Computed properties of ScInGaN3 (C2/m)

ScInGaN3 was built from ScInGaN3 (Imm2; itself made from ScN by substitution) by rearranging the Sc and Ga atoms into a pattern of space group C2/m.

Method
Structure relaxed by PBE in a DFT program. Also run on that structure: the hybrid PBEsol0. Relaxed separately: the machine-learned potential PET-OMat-S.

Computing times, on virtual CPUs of a shared Intel Xeon (Granite Rapids) server
Method | k-points | One run
PBE | 6×6×5 | 1.7 min on 1 CPU
r2SCAN+rVV10+SOC | 6×6×5 | 9 min on 2 CPUs
PBEsol0 | 3×3×3 | 2.4 min on 2 CPUs
PET-OMat-S | n/a | under 1 s on 1 CPU
One run is the wall time to compute the 12-atom cell from scratch, at fixed geometry with those k-points, plus any analysis of its bands, orbitals and charges, which differs between methods.

The PBEsol0 k-mesh misses a band edge, which was reached by a step of 0.20 eV along the PBE bands.

Structure
The crystal is monoclinic (C2/m). Its primitive cell in fractional coordinates:
a, b, c = 5.545, 5.545, 5.483 Å; α, β, γ = 99.64°, 80.36°, 59.91°
N 0.7604 0.262 0.7571
N 0.262 0.7604 0.2429
N 0.4076 0.9092 0.7571
N 0.9092 0.4076 0.2429
N 0.0715 0.5982 0.7586
N 0.5982 0.0715 0.2414
Sc 0.1653 0.1653 0.5
Sc 0.5044 0.5044 0.5
Ga 0.6687 0.6687 0
Ga 0.001 0.001 0
In 0.3348 0.3348 0
In 0.8348 0.8348 0.5

Stability
At 0 K, PBE finds no imaginary vibration at the zone centre.

Properties
Property | Method and value
Band gap (eV) | PBE gives 1.74, PBEsol0 gives 3.47
Formation energy (eV/atom) | PBE gives −0.446, PET-OMat-S gives −0.516
Volume per atom (Å³) | PBE gives 11.45, PET-OMat-S gives 11.48
Bulk modulus (GPa) | PBE gives 183, PET-OMat-S gives 178
Harmonic-mean electron mass (m_e) | PBE gives 0.209
Harmonic-mean hole mass (m_e) | PBE gives 0.55

In PBE the gap is indirect; the valence edge is mainly N p.